Relaxed structures: Na3WN3

Biaxial strain was applied to Na3WN3 in the (010) plane. Positive strain is tensile. The atoms and the rest of the lattice relaxed, so that the only stress is the imposed one.

Na3WN3 (Cc), +0.5% biaxial strain in the (010) plane, relaxed in PBE (VASP):
{"group": "Cc", "cell": {"a": 13.91, "b": 11.067, "c": 6.463, "beta": 117.14}, "sites": [["N", "4a", 0.1482, 0.2055, 0.5458], ["N", "4a", 0.2051, 0.372, 0.2286], ["N", "4a", 0.2523, 0.1097, 0.2539], ["N", "4a", 0.3955, 0.2721, 0.6672], ["N", "4a", 0.4649, 0.3678, 0.163], ["N", "4a", 0.4949, 0.1069, 0.0937], ["Na", "4a", 0.0106, 0.285, 0.9716], ["Na", "4a", 0.1204, 0.4845, 0.4284], ["Na", "4a", 0.1352, 0.0183, 0.87], ["Na", "4a", 0.2661, 0.2633, 0.9674], ["Na", "4a", 0.3764, 0.0162, 0.6946], ["Na", "4a", 0.3857, 0.4654, 0.3891], ["W", "4a", 0.0006, 0.2398, 0.4913], ["W", "4a", 0.249, 0.241, 0.4237]]}

Na3WN3 (Cc), +1% biaxial strain in the (010) plane, relaxed in PBE (VASP):
{"group": "Cc", "cell": {"a": 13.98, "b": 11.012, "c": 6.496, "beta": 117.14}, "sites": [["N", "4a", 0.1474, 0.2107, 0.542], ["N", "4a", 0.2075, 0.3735, 0.2281], ["N", "4a", 0.2512, 0.1092, 0.2556], ["N", "4a", 0.3954, 0.2715, 0.6692], ["N", "4a", 0.467, 0.3684, 0.1635], ["N", "4a", 0.4936, 0.1055, 0.0943], ["Na", "4a", 0.0117, 0.2835, 0.9737], ["Na", "4a", 0.1204, 0.484, 0.4268], ["Na", "4a", 0.1339, 0.0151, 0.8768], ["Na", "4a", 0.266, 0.262, 0.9667], ["Na", "4a", 0.3757, 0.0159, 0.6962], ["Na", "4a", 0.3851, 0.4688, 0.3802], ["W", "4a", 0.0005, 0.2411, 0.4914], ["W", "4a", 0.2496, 0.2424, 0.4237]]}

Na3WN3 (Cc), +1.5% biaxial strain in the (010) plane, relaxed in PBE (VASP):
{"group": "Cc", "cell": {"a": 14.049, "b": 10.956, "c": 6.528, "beta": 117.14}, "sites": [["N", "4a", 0.1467, 0.2164, 0.5377], ["N", "4a", 0.2103, 0.3753, 0.2277], ["N", "4a", 0.2505, 0.1089, 0.2582], ["N", "4a", 0.395, 0.2712, 0.6722], ["N", "4a", 0.4697, 0.3694, 0.1646], ["N", "4a", 0.4923, 0.1042, 0.0955], ["Na", "4a", 0.0121, 0.2815, 0.9756], ["Na", "4a", 0.1204, 0.4838, 0.4251], ["Na", "4a", 0.1325, 0.0112, 0.8851], ["Na", "4a", 0.2654, 0.26, 0.9657], ["Na", "4a", 0.3751, 0.0159, 0.6982], ["Na", "4a", 0.3839, 0.4744, 0.3664], ["W", "4a", 0.0006, 0.2425, 0.4922], ["W", "4a", 0.2503, 0.2441, 0.4239]]}

Na3WN3 (Cc), +1.5% biaxial strain in the (010) plane, other dimensions held, relaxed in PBE (VASP):
{"group": "Cc", "cell": {"a": 14.049, "b": 11.115, "c": 6.528, "beta": 117.14}, "sites": [["N", "4a", 0.1461, 0.2126, 0.5372], ["N", "4a", 0.209, 0.3727, 0.2294], ["N", "4a", 0.2504, 0.1098, 0.2554], ["N", "4a", 0.3945, 0.2688, 0.6703], ["N", "4a", 0.4679, 0.3687, 0.1615], ["N", "4a", 0.4938, 0.1071, 0.0971], ["Na", "4a", 0.0123, 0.2817, 0.9736], ["Na", "4a", 0.1213, 0.4844, 0.4278], ["Na", "4a", 0.1335, 0.0137, 0.879], ["Na", "4a", 0.2653, 0.2609, 0.9659], ["Na", "4a", 0.3761, 0.0157, 0.6992], ["Na", "4a", 0.3852, 0.4688, 0.3779], ["W", "4a", 0.0002, 0.2417, 0.4909], ["W", "4a", 0.2494, 0.2421, 0.4231]]}
